Computed properties of HfMoTi2O8 (C2/m)

HfMoTi2O8 was derived from HfZrTi2O8 (C2/m; itself made from TiO2 by substitution) by replacing Zr by Mo.

Method
The geometry is from PBEsol (VASP, 520 eV cutoff) under symmetry constraints. Values from the machine-learned potential MACE-MPA-0 follow a separate relaxation.

Computing times, on virtual CPUs of a shared server
Method | k-points | Work | Runs | Total CPU time
PBEsol (VASP) | 6×6×7 | 5 cells of 12 atoms, relaxed | 33 | 6.5 h
MACE-MPA-0 | n/a | 5 cells of 12 atoms, relaxed, some with phonons and elastic constants | 125 | 1.5 min
This crystal was computed as one of a series. A total includes any relaxation, mostly from another method's geometry, and further runs for band edges, spin states, other properties or references, whose cells and meshes can differ.

The density of states is a broadened average over interpolated bands, and can be 20% or more from the value at the Fermi level itself. PBEsol often misses the gap of magnetic compounds like this one. The spins were started parallel, and another order may lie lower.

Structure
data_HfMoTi2O8
_symmetry_space_group_name_H-M 'C2/m'
_symmetry_Int_Tables_number 12
_cell_length_a 9.37
_cell_length_b 6.056
_cell_length_c 4.676
_cell_angle_alpha 90
_cell_angle_beta 90.48
_cell_angle_gamma 90
loop_
_atom_site_label
_atom_site_fract_x
_atom_site_fract_y
_atom_site_fract_z
O1 0.1009 0.2579 0.2937
O2 0.3468 0 0.2032
O3 0.1552 0 0.8152
Ti1 0.25 0.25 0
Mo1 0 0.5 0.5
Hf1 0 0 0.5

Stability
At 0 K, MACE-MPA-0 finds it unstable, with imaginary vibration at the zone centre (down to 148i cm⁻¹).

Properties
Property | PBEsol | MACE-MPA-0
Formation energy (eV/atom) | −2.919 | n/a
Spin moment per atom (μB) | 0.16 | n/a
Volume per atom (Å³) | 11.05 | 11.62
Bulk modulus (GPa) | n/a | 209
Density of states within 0.4 eV of E_F (states/eV per atom) | 0.33 | n/a

It has no band gap in PBEsol, and the states at the Fermi level are mainly Mo d and Ti d.